Relaxed structures: SiGe3C4

Biaxial strain was applied to SiGe3C4 in the (111) plane. Positive strain is tensile. The atoms and the rest of the lattice relaxed, so that the only stress is the imposed one.

SiGe3C4 (P-43m), -3% biaxial strain in the (111) plane, relaxed in PBEsol (VASP):
{"group": "R3m", "cell": {"a": 6.189, "c": 7.879}, "sites": [["C", "3a", 0, 0, 0.0091], ["C", "9b", 0.0084, 0.5042, 0.999], ["Ge", "9b", 0.1669, 0.3339, 0.5815], ["Si", "3a", 0, 0, 0.2494]]}

SiGe3C4 (P-43m), -3% biaxial strain in the (111) plane, relaxed in LDA (GPAW):
{"group": "R3m", "cell": {"a": 6.163, "c": 7.852}, "sites": [["C", "3a", 0, 0, 0.5096], ["C", "9b", 0.009, 0.5045, 0.499], ["Ge", "9b", 0.167, 0.3339, 0.0813], ["Si", "3a", 0, 0, 0.7494]]}

SiGe3C4 (P-43m), -1.5% biaxial strain in the (111) plane, relaxed in PBEsol (VASP):
{"group": "R3m", "cell": {"a": 6.285, "c": 7.845}, "sites": [["C", "3a", 0, 0, 0.5078], ["C", "9b", 0.0087, 0.5044, 0.4984], ["Ge", "9b", 0.1668, 0.3336, 0.0825], ["Si", "3a", 0, 0, 0.7497]]}

SiGe3C4 (P-43m), -1.5% biaxial strain in the (111) plane, relaxed in LDA (GPAW):
{"group": "R3m", "cell": {"a": 6.259, "c": 7.816}, "sites": [["C", "3a", 0, 0, 0.0082], ["C", "9b", 0.0092, 0.5046, 0.9983], ["Ge", "9b", 0.1668, 0.3336, 0.5824], ["Si", "3a", 0, 0, 0.2497]]}

SiGe3C4 (P-43m), +1.5% biaxial strain in the (111) plane, relaxed in PBEsol (VASP):
{"group": "R3m", "cell": {"a": 6.476, "c": 7.786}, "sites": [["C", "3a", 0, 0, 0.9942], ["C", "9b", 0.1713, 0.3426, 0.3361], ["Ge", "9b", 0.1668, 0.3335, 0.0826], ["Si", "3a", 0, 0, 0.7498]]}

SiGe3C4 (P-43m), +1.5% biaxial strain in the (111) plane, relaxed in LDA (GPAW):
{"group": "R3m", "cell": {"a": 6.449, "c": 7.75}, "sites": [["C", "3a", 0, 0, 0.4939], ["C", "9b", 0.1715, 0.3429, 0.8362], ["Ge", "9b", 0.1668, 0.3335, 0.5825], ["Si", "3a", 0, 0, 0.2498]]}

SiGe3C4 (P-43m), +3% biaxial strain in the (111) plane, relaxed in PBEsol (VASP):
{"group": "R3m", "cell": {"a": 6.572, "c": 7.759}, "sites": [["C", "3a", 0, 0, 0.4949], ["C", "9b", 0.1714, 0.3428, 0.8365], ["Ge", "9b", 0.1668, 0.3336, 0.582], ["Si", "3a", 0, 0, 0.2496]]}

SiGe3C4 (P-43m), +3% biaxial strain in the (111) plane, relaxed in LDA (GPAW):
{"group": "R3m", "cell": {"a": 6.545, "c": 7.721}, "sites": [["C", "3a", 0, 0, 0.9947], ["C", "9b", 0.1715, 0.3431, 0.3367], ["Ge", "9b", 0.1668, 0.3337, 0.0819], ["Si", "3a", 0, 0, 0.7496]]}

SiGe3C4 (P-43m), +3% biaxial strain in the (111) plane, other dimensions held, relaxed in PBEsol (VASP):
{"group": "R3m", "cell": {"a": 6.572, "c": 7.814}, "sites": [["C", "3a", 0, 0, 0.4945], ["C", "9b", 0.1714, 0.3427, 0.8363], ["Ge", "9b", 0.1668, 0.3336, 0.5823], ["Si", "3a", 0, 0, 0.2497]]}

SiGe3C4 (P-43m), +3% biaxial strain in the (111) plane, other dimensions held, relaxed in LDA (GPAW):
{"group": "R3m", "cell": {"a": 6.545, "c": 7.782}, "sites": [["C", "3a", 0, 0, 0.9943], ["C", "9b", 0.1715, 0.343, 0.3364], ["Ge", "9b", 0.1668, 0.3336, 0.0822], ["Si", "3a", 0, 0, 0.7497]]}
